Computed properties of Fe4SiGeO8 (F-43m)

Fe4SiGeO8 was derived from Fe2SiO4 (Fd-3m) by replacing 50% of the Si by Ge in an ordered pattern.

We optimised the atoms and lattice with plane-wave LDA in VASP, keeping the symmetry. For comparison we relaxed it with the machine-learned potential CHGNet 0.3.0.

Computing times, on virtual CPUs of a shared server
Method | k-points | One run
LDA (VASP) | 7×7×7 | 2.5 min on 2 CPUs
CHGNet 0.3.0 | n/a | under 1 s on 1 CPU
One run is the wall time to compute the 14-atom cell from scratch, at fixed geometry with those k-points, plus any analysis of its bands, orbitals and charges, which differs between methods.

LDA often misses the gap of magnetic compounds like this one. The density of states is a broadened average over interpolated bands, and can be 20% or more from the value at the Fermi level itself. Bulk Fe4SiGeO8 was computed with parallel spins. At its relaxed geometry under LDA, one antiparallel start ends about 190 meV per magnetic atom higher, and no other order was tried.

Cubic, F-43m (No. 216), with a = 8.163 Å
O 16e (0.134, 0.134, 0.134), 16e (0.126, 0.126, 0.626)
Ge 4b (0, 0, 1/2)
Si 4c (1/4, 1/4, 1/4)
Fe 16e (0.118, 0.118, 0.882)

Property | LDA | CHGNet 0.3.0
Formation energy (eV/atom) | −1.746 | n/a
Spin moment per atom (μB) | 1.14 | n/a
Volume per atom (Å³) | 9.71 | 10.76
Bulk modulus (GPa) | n/a | 129
Density of states within 0.4 eV of E_F (states/eV per atom) | 0.44 | n/a

It has no band gap in LDA, and the states at the Fermi level are mainly Fe d. LDA in the program GPAW has no result, as it didn't converge within the allowed steps.

At 0 K, CHGNet 0.3.0 finds no imaginary vibration at the zone centre.